Relaxed structures: Ti3CN2

Biaxial strain was applied to Ti3CN2 in the (001) plane. Positive strain is tensile. Indices refer to the conventional cell of the ordered crystal (Immm). On the cubic axes of the simpler crystal in which C and N aren't told apart, (001) is of the type {110}. The atoms and the rest of the lattice relaxed, so that the only stress is the imposed one.

Ti3CN2 (Immm), -0.8% biaxial strain in the (001) plane, relaxed in PBE (VASP):
{"group": "Immm", "cell": {"a": 2.999, "b": 4.235, "c": 9.132}, "sites": [["C", "2b", 0, 0.5, 0.5], ["N", "4j", 0, 0.5, 0.1661], ["Ti", "2c", 0, 0, 0.5], ["Ti", "4i", 0, 0, 0.164]]}

Ti3CN2 (Immm), -1.6% biaxial strain in the (001) plane, relaxed in PBE (VASP):
{"group": "Immm", "cell": {"a": 2.974, "b": 4.201, "c": 9.173}, "sites": [["C", "2b", 0, 0.5, 0.5], ["N", "4j", 0, 0.5, 0.1662], ["Ti", "2c", 0, 0, 0.5], ["Ti", "4i", 0, 0, 0.1639]]}

Ti3CN2 (Immm), -2.4% biaxial strain in the (001) plane, relaxed in PBE (VASP):
{"group": "Immm", "cell": {"a": 2.95, "b": 4.167, "c": 9.217}, "sites": [["C", "2b", 0, 0.5, 0.5], ["N", "4j", 0, 0.5, 0.1663], ["Ti", "2c", 0, 0, 0.5], ["Ti", "4i", 0, 0, 0.1638]]}

Ti3CN2 (Immm), -2.4% biaxial strain in the (001) plane, other dimensions held, relaxed in PBE (VASP):
{"group": "Immm", "cell": {"a": 2.95, "b": 4.167, "c": 9.092}, "sites": [["C", "2b", 0, 0.5, 0.5], ["N", "4j", 0, 0.5, 0.1663], ["Ti", "2c", 0, 0, 0.5], ["Ti", "4i", 0, 0, 0.1643]]}
